KLiTa2O6 (R32)

The starting structure is that of LiNbO3 (R-3c), with half of the Li replaced by K and Nb replaced by Ta in one ordered arrangement.

PBEsol: plane-wave DFT (VASP), gave the structure
HSE06@PBE: hybrid DFT (GPAW), at the PBEsol geometry
SevenNet-l3i5: machine-learned potential, relaxed for itself
SCAN: meta-GGA DFT (VASP), at the PBEsol geometry

Computing times, on virtual CPUs of a shared server
Method | k-points | One run
PBEsol (VASP) | 6×6×6 | not given
SCAN (VASP) | 6×6×6 | not given
HSE06@PBE (GPAW) | 3×3×3 | 2.3 min on 2 CPUs
SevenNet-l3i5 | n/a | under 1 s on 1 CPU
One run is the wall time to compute the 10-atom cell from scratch, at fixed geometry with those k-points, plus any analysis of its bands, orbitals and charges, which differs between methods.

A machine-learned potential finds that this structure, once disturbed, distorts and gains at least 27 meV per atom. In PBEsol, the valence edge lies off the points of symmetry and was only roughly located, which at times puts the hole mass 10% or more off.

The crystal is trigonal (R32). Its primitive cell in extended XYZ format, in Å:
10
Lattice="2.7484 1.5868 4.5854 -2.7484 1.5868 4.5854 0 -3.1736 4.5854" pbc="T T T"
Li 0 0 0
O 2.568 0 6.878
O -1.284 -2.224 6.878
O 0.445 1.587 4.585
O -1.597 -0.408 4.585
O 1.151 -1.179 4.585
O -1.284 2.224 6.878
K 0 0 6.878
Ta 0 0 3.453
Ta 0 0 10.303

Li has 3 O at 2.30 Å; Ta has 6 O at 1.97 to 2.00 Å.

Property | Method and value
Band gap (eV) | PBEsol gives 2.51, HSE06@PBE gives 4.36, SCAN gives 2.95
Formation energy (eV/atom) | PBEsol gives −2.710, SevenNet-l3i5 gives −2.622
Volume per atom (Å³) | PBEsol gives 12.00, SevenNet-l3i5 gives 12.41
Harmonic-mean electron mass (m_e) | PBEsol gives 0.478
Harmonic-mean hole mass (m_e) | PBEsol gives 2.11

In PBEsol the gap is nearly direct; the valence edge is mainly O p; the conduction edge is mainly Ta d.

At 0 K, SevenNet-l3i5 finds it unstable, with imaginary vibration at the zone centre (down to 152i cm⁻¹).